Crystal record: ZrAgF6 (Fm-3m)

ZrAgF6 was derived from HfAgF6 (Fm-3m) by replacing Hf by Zr.

We optimised the atoms and lattice with plane-wave r2SCAN in VASP, keeping the symmetry. For comparison we relaxed it with PBEsol (VASP) and the machine-learned potential PET-MAD-S 1.6.

Computing times, on virtual CPUs of a shared Intel Xeon server
Method | k-points | One run
r2SCAN (VASP) | 8×8×8 | not given
r2SCAN (GPAW) | 8×8×8 | 2.5 min on 6 CPUs
PBEsol (VASP) | 8×8×8 | not given
rSCAN (VASP) | 8×8×8 | not given
r2SCAN-L (VASP) | 8×8×8 | not given
PET-MAD-S 1.6 | n/a | under 1 s on 1 CPU
One run is the wall time to compute the 8-atom cell from scratch, at fixed geometry with those k-points, plus any analysis of its bands, orbitals and charges, which differs between methods.

A machine-learned potential finds that this structure, once disturbed, distorts and gains at least 18 meV per atom. The density of states is a broadened average over interpolated bands, and can be 20% or more from the value at the Fermi level itself.

The crystal is cubic (Fm-3m). Its primitive cell in POSCAR format:
ZrAgF6
1.0
0 4.2083 4.2083
4.2083 0 4.2083
4.2083 4.2083 0
F Ag Zr
6 1 1
Direct
0.739 0.261 0.261
0.261 0.739 0.739
0.261 0.739 0.261
0.739 0.261 0.739
0.261 0.261 0.739
0.739 0.739 0.261
0 0 0
0.5 0.5 0.5

At 0 K, PET-MAD-S 1.6 finds it unstable against strain.

Property | Method and value
Formation energy (eV/atom) | r2SCAN gives −2.927, PBEsol gives −2.692, PET-MAD-S 1.6 gives −2.928
Volume per atom (Å³) | r2SCAN gives 18.63, PBEsol gives 18.45, PET-MAD-S 1.6 gives 18.64
Density of states at E_F (states/eV per atom) | r2SCAN gives 0.74, PBEsol gives 0.70

It has no band gap in r2SCAN, and the states at the Fermi level are mainly Ag d and F p. The hybrid HSE06 in the program VASP has no result, as it failed a test of convergence. The hybrid HSE03 in the program VASP has no result, as it failed a test of convergence.